BaSrZr2O6 (R3)

This crystal was built from SrZrO3 (R-3) by replacing 50% of the Sr by Ba in an ordered pattern.

Method
The geometry is from r2SCAN (our DFT code, 500 eV cutoff) under symmetry constraints. Single-point runs followed with the hybrid HSE06 (our DFT code). Values from PBEsol (our DFT code) and the machine-learned potential MACE-MPA-0 follow a separate relaxation.

Computing times, on virtual CPUs of a shared AMD EPYC server
Method | k-points | One run
r2SCAN (our DFT code) | 5×5×5 | 40 s on 1 CPU
PBEsol (our DFT code) | 5×5×5 | 31 s on 1 CPU
r2SCAN+D3(BJ) (our DFT code) | 5×5×5 | 16 s on 1 CPU
HSE06 (our DFT code) | 3×3×3 | 47 s on 1 CPU
DD-RSH-CAM (our DFT code) | 3×3×3 | 48 s on 1 CPU
HSE06+BSE (VASP) | 5×5×5 | not given
MACE-MPA-0 | n/a | under 1 s on 1 CPU
One run is the wall time to compute the 10-atom cell from scratch, at fixed geometry with those k-points, plus any analysis of its bands, orbitals and charges, which differs between methods. One run of DD-RSH-CAM (our DFT code) leaves out the run for its permittivity. The time of a method with +BSE in its name includes its semilocal bands and screening, but not the run whose gap it borrows.

Structure
{"space_group": "R3 (No. 146, hexagonal axes)", "abc_angstrom": [5.728, 5.728, 16.499], "angles": [90, 90, 120], "sites": [["O", "9b", 0.0465, 0.3203, 0.2627], ["O", "9b", 0.578, 0.014, 0.0746], ["Ba", "3a", 0, 0, 0.1258], ["Sr", "3a", 0, 0, 0.8637], ["Zr", "3a", 0, 0, 0.3442], ["Zr", "3a", 0, 0, 0.6545]]}

Ba has 6 O at 2.60 to 2.84 Å; Sr has 6 O at 2.46 to 2.60 Å; Zr has 6 O at 2.06 to 2.18 Å.

Stability
At 0 K, r2SCAN finds no imaginary vibration at the zone centre.

Properties
Property | r2SCAN | HSE06 | PBEsol | MACE-MPA-0
Band gap (eV) | 5.23 | 6.16 | 4.59 | n/a
Formation energy (eV/atom) | −3.500 | n/a | −3.295 | −3.327
Volume per atom (Å³) | 15.62 | n/a | 15.30 | 16.22
Mean static permittivity | 14.2 | n/a | 15.0 | n/a
Bulk modulus (GPa) | n/a | n/a | 115 | 104
Harmonic-mean electron mass (m_e) | 0.531 | n/a | 0.502 | n/a

In r2SCAN the valence edge is mainly O p. Excitons were added by the Bethe-Salpeter equation (HSE06+BSE, in VASP), on PBEsol bands moved rigidly to the gap of HSE06. In tests, such excitons' binding energies lay up to 35% above those of published calculations. The ions are held still. In a polar crystal their screening weakens the real binding, at times severalfold if it is well under 1 eV. The equation's k-mesh and limited bands can put its refractive index 5% off, or 10% near the absorption edge. HSE06's gap is often 1 to 3 eV too narrow in a wide-gap crystal, and about 1 eV in a thin film, which puts the excitons too low by as much, and an index up to 15% too high. In HSE06+BSE, the lowest direct exciton's binding energy is 0.91 eV, the lowest bright exciton's energy is 5.31 eV and the mean refractive index at 589 nm is 2.07. The binding energy counts from the smallest direct gap, and that exciton is bright.

Experiment
A sample of this composition has been made, with a cell that fits Imma (Rout, 2006).